Relaxed structures: CO2

In CO2 at 4 GPa, every O atom was replaced by S, Se or Te. Each began in the structure of CO2, and the atoms and the lattice relaxed at 4 GPa within its symmetry.

CO2 (Cmce), at 4 GPa, relaxed in r2SCAN+D3(BJ) (our DFT code):
{"group": "Cmce", "cell": {"a": 4.928, "b": 4.481, "c": 6.172}, "sites": [["C", "4a", 0, 0, 0], ["O", "8f", 0, 0.2071, 0.8878]]}

CO2 (Cmce), at 4 GPa, relaxed in r2SCAN+D4 (VASP):
{"group": "Cmce", "cell": {"a": 4.918, "b": 4.472, "c": 6.153}, "sites": [["C", "4a", 0, 0, 0], ["O", "8f", 0, 0.2092, 0.8873]]}

CS2 (Cmce), at 4 GPa, relaxed in r2SCAN+D3(BJ) (our DFT code):
{"group": "Cmce", "cell": {"a": 5.598, "b": 5.018, "c": 8.494}, "sites": [["C", "4a", 0, 0, 0], ["S", "8f", 0, 0.2186, 0.8714]]}

CS2 (Cmce), at 4 GPa, relaxed in rVV10 (Quantum ESPRESSO):
{"group": "Cmce", "cell": {"a": 5.575, "b": 5.002, "c": 8.522}, "sites": [["C", "4a", 0, 0, 0], ["S", "8f", 0, 0.2201, 0.8695]]}

CS2 (Cmce), at 4 GPa, relaxed in r2SCAN+D4 (VASP):
{"group": "Cmce", "cell": {"a": 5.608, "b": 5.026, "c": 8.461}, "sites": [["C", "4a", 0, 0, 0], ["S", "8f", 0, 0.2183, 0.8716]]}

CSe2 (Cmce), at 4 GPa, relaxed in r2SCAN+D3(BJ) (our DFT code):
{"group": "Cmce", "cell": {"a": 5.839, "b": 5.313, "c": 8.642}, "sites": [["C", "4a", 0, 0, 0], ["Se", "8f", 0, 0.2335, 0.8672]]}

CSe2 (Cmce), at 4 GPa, relaxed in rVV10 (Quantum ESPRESSO):
{"group": "Cmce", "cell": {"a": 5.805, "b": 5.285, "c": 8.661}, "sites": [["C", "4a", 0, 0, 0], ["Se", "8f", 0, 0.238, 0.8652]]}

CSe2 (Cmce), at 4 GPa, relaxed in r2SCAN+D4 (VASP):
{"group": "Cmce", "cell": {"a": 5.854, "b": 5.323, "c": 8.638}, "sites": [["C", "4a", 0, 0, 0], ["Se", "8f", 0, 0.2337, 0.867]]}

CTe2 (Cmce), at 4 GPa, relaxed in r2SCAN+D3(BJ) (our DFT code):
{"group": "Cmce", "cell": {"a": 5.977, "b": 5.798, "c": 8.759}, "sites": [["C", "4a", 0, 0, 0], ["Te", "8f", 0, 0.2461, 0.3598]]}

CTe2 (Cmce), at 4 GPa, relaxed in rVV10 (Quantum ESPRESSO):
{"group": "Cmce", "cell": {"a": 6.031, "b": 5.811, "c": 8.844}, "sites": [["C", "4a", 0, 0, 0], ["Te", "8f", 0, 0.2407, 0.3591]]}

CTe2 (Cmce), at 4 GPa, relaxed in r2SCAN+D4 (VASP):
{"group": "Cmce", "cell": {"a": 6.016, "b": 5.818, "c": 8.767}, "sites": [["C", "4a", 0, 0, 0], ["Te", "8f", 0, 0.2469, 0.36]]}
